Relaxed structures: Ru3Mo3Ni2

In Ru3Mo3Ni2, a fraction x of the Mo atoms was replaced by Ta. Every composition used one cell of 16 atoms with 6 of these sites, and the atoms and the lattice relaxed.

Ru6TaMo5Ni4 (Fmm2), relaxed in PBEsol:
{"group": "Fmm2", "cell": {"a": 7.513, "b": 7.56, "c": 15.225}, "sites": [["Mo", "4a", 0, 0, 0.3722], ["Mo", "8b", 0.25, 0.25, 0.3724], ["Mo", "8c", 0, 0.2448, 0.5107], ["Ni", "8d", 0.249, 0, 0.0058], ["Ni", "8d", 0.2493, 0, 0.2416], ["Ru", "4a", 0, 0, 0.122], ["Ru", "4a", 0, 0, 0.6259], ["Ru", "8b", 0.25, 0.25, 0.1243], ["Ru", "8c", 0, 0.2456, 0.2498], ["Ta", "4a", 0, 0, 0.8705]]}

Ru6Ta3Mo3Ni4 (Fmm2), relaxed in PBEsol:
{"group": "Fmm2", "cell": {"a": 7.492, "b": 7.61, "c": 15.48}, "sites": [["Mo", "4a", 0, 0, 0.7605], ["Mo", "8d", 0.2407, 0, 0.1222], ["Ni", "8b", 0.25, 0.25, 0.2569], ["Ni", "8b", 0.25, 0.25, 0.4907], ["Ru", "4a", 0, 0, 0.4964], ["Ru", "4a", 0, 0, 0.9975], ["Ru", "8c", 0, 0.2447, 0.876], ["Ru", "8d", 0.2468, 0, 0.8762], ["Ta", "4a", 0, 0, 0.2623], ["Ta", "8c", 0, 0.2404, 0.6196]]}

Ru6Ta5MoNi4 (Fmm2), relaxed in PBEsol:
{"group": "Fmm2", "cell": {"a": 7.557, "b": 7.648, "c": 15.595}, "sites": [["Mo", "4a", 0, 0, 0.8724], ["Ni", "8c", 0, 0.2454, 0.5068], ["Ni", "8c", 0, 0.2488, 0.7405], ["Ru", "4a", 0, 0, 0.1306], ["Ru", "4a", 0, 0, 0.6247], ["Ru", "8b", 0.25, 0.25, 0.1272], ["Ru", "8d", 0.2452, 0, 0.746], ["Ta", "4a", 0, 0, 0.3695], ["Ta", "8b", 0.25, 0.25, 0.3685], ["Ta", "8d", 0.2419, 0, 0.0124]]}

Ru3Ta3Ni2 (P4mm), relaxed in r2SCAN:
{"group": "P4mm", "cell": {"a": 3.87, "c": 7.739}, "sites": [["Ni", "1b", 0.5, 0.5, 0.5098], ["Ni", "1b", 0.5, 0.5, 0.9794], ["Ru", "1a", 0, 0, 0.9961], ["Ru", "2c", 0, 0.5, 0.7531], ["Ta", "1a", 0, 0, 0.5324], ["Ta", "2c", 0, 0.5, 0.2381]]}

Ru3Ta3Ni2 (P4mm), relaxed in PBEsol:
{"group": "P4mm", "cell": {"a": 3.837, "c": 7.743}, "sites": [["Ni", "1a", 0, 0, 0.5124], ["Ni", "1a", 0, 0, 0.9798], ["Ru", "1b", 0.5, 0.5, 0.9935], ["Ru", "2c", 0, 0.5, 0.7538], ["Ta", "1b", 0.5, 0.5, 0.5291], ["Ta", "2c", 0, 0.5, 0.2388]]}
